Relaxed structures: Ta4Nb4Mo

The outermost plane of Nb on both faces of a (110) film of Ta4Nb4Mo was replaced by Ti or V. The film has 18 atoms in its cell. They relaxed, at the in-plane lattice that an earlier step gave it.

A (110) film of Ta4Nb4Mo, about 14 Å thick (on the ordered crystal's own axes), relaxed in PBEsol:
18
Lattice="7.1108 -0.0004 0 -0.7399 3.1586 0 0 0 24.5576" pbc="T T F"
Nb 4.451 1.043 6.561
Nb 1.92 2.116 6.561
Ta 0 0 6.692
Ta 2.208 0.517 8.817
Mo -0.37 1.579 8.824
Ta 4.163 2.641 8.817
Ta 0 0 11.073
Nb 4.484 1.05 11.135
Nb 1.887 2.108 11.135
Nb 2.257 0.529 13.423
Nb 4.114 2.63 13.423
Ta -0.37 1.579 13.484
Mo 0 0 15.733
Ta 4.533 1.062 15.741
Ta 1.838 2.097 15.741
Ta -0.37 1.579 17.866
Nb 2.29 0.536 17.997
Nb 4.081 2.622 17.997

A (110) film of Ta4Nb4Mo, about 14 Å thick (on the ordered crystal's own axes), relaxed in r2SCAN:
18
Lattice="7.1108 -0.0004 0 -0.7399 3.1586 0 0 0 24.5576" pbc="T T F"
Nb 4.447 1.042 6.443
Nb 1.924 2.117 6.443
Ta 0 0 6.599
Ta 2.201 0.516 8.753
Mo -0.37 1.579 8.767
Ta 4.17 2.643 8.753
Ta 0 0 11.042
Nb 4.473 1.048 11.108
Nb 1.898 2.11 11.108
Nb 2.268 0.531 13.45
Nb 4.103 2.627 13.45
Ta -0.37 1.579 13.516
Mo 0 0 15.791
Ta 4.54 1.063 15.805
Ta 1.831 2.095 15.805
Ta -0.37 1.579 17.958
Nb 2.294 0.537 18.115
Nb 4.077 2.621 18.115

A (110) film of Ta4Nb4Mo, about 14 Å thick (on the ordered crystal's own axes), with Ti for the outermost Nb, spin-polarized, relaxed in PBEsol:
18
Lattice="7.1108 -0.0004 0 -0.7399 3.1586 0 0 0 24.4372" pbc="T T F"
Ti 4.535 1.062 6.517
Ti 1.836 2.096 6.517
Ta 0 0 6.676
Ta 2.209 0.518 8.745
Ta 4.162 2.641 8.745
Mo -0.37 1.579 8.761
Ta 0 0 11.005
Nb 4.48 1.049 11.065
Nb 1.89 2.109 11.065
Nb 2.26 0.529 13.372
Ta -0.37 1.579 13.432
Nb 4.111 2.629 13.372
Mo 0 0 15.676
Ta 4.531 1.061 15.692
Ta 1.839 2.097 15.692
Ta -0.37 1.579 17.761
Ti 2.206 0.517 17.92
Ti 4.165 2.642 17.92

A (110) film of Ta4Nb4Mo, about 14 Å thick (on the ordered crystal's own axes), with Ti for the outermost Nb, spin-polarized, relaxed in r2SCAN (doubtful):
18
Lattice="7.1108 -0.0004 0 -0.7399 3.1586 0 0 0 24.4372" pbc="T T F"
Ti 4.501 1.054 6.359
Ti 1.87 2.104 6.359
Ta 0 0 6.619
Ta 2.207 0.517 8.663
Mo -0.37 1.579 8.702
Ta 4.164 2.641 8.663
Ta 0 0 10.979
Nb 4.464 1.046 11.042
Nb 1.907 2.113 11.042
Nb 2.277 0.533 13.395
Nb 4.094 2.625 13.395
Ta -0.37 1.579 13.458
Mo 0 0 15.735
Ta 4.534 1.062 15.775
Ta 1.837 2.096 15.775
Ta -0.37 1.579 17.818
Ti 2.24 0.525 18.078
Ti 4.131 2.633 18.078

A (110) film of Ta4Nb4Mo, about 14 Å thick (on the ordered crystal's own axes), with V for the outermost Nb, relaxed in PBEsol:
18
Lattice="7.1108 -0.0004 0 -0.7399 3.1586 0 0 0 24.4372" pbc="T T F"
Ta 0 0 6.726
V 4.336 1.016 6.728
V 2.034 2.143 6.728
Ta 2.215 0.519 8.752
Mo -0.37 1.579 8.753
Ta 4.156 2.639 8.752
Ta 0 0 11.013
Nb 4.49 1.052 11.088
Nb 1.881 2.106 11.088
Nb 2.251 0.527 13.35
Nb 4.12 2.631 13.35
Ta -0.37 1.579 13.425
Mo 0 0 15.684
Ta 4.526 1.06 15.685
Ta 1.845 2.098 15.685
V 2.404 0.563 17.709
Ta -0.37 1.579 17.711
V 3.966 2.595 17.709

A (110) film of Ta4Nb4Mo, about 14 Å thick (on the ordered crystal's own axes), with V for the outermost Nb, relaxed in r2SCAN:
18
Lattice="7.1108 -0.0004 0 -0.7399 3.1586 0 0 0 24.4372" pbc="T T F"
Ta 0 0 6.634
V 4.329 1.014 6.616
V 2.042 2.144 6.616
Ta 2.211 0.518 8.673
Mo -0.37 1.579 8.686
Ta 4.16 2.64 8.673
Ta 0 0 10.977
Nb 4.481 1.05 11.054
Nb 1.89 2.109 11.054
Nb 2.26 0.529 13.384
Nb 4.111 2.629 13.384
Ta -0.37 1.579 13.46
Mo 0 0 15.751
Ta 4.53 1.061 15.764
Ta 1.841 2.097 15.764
V 2.412 0.565 17.821
Ta -0.37 1.579 17.803
V 3.959 2.593 17.821
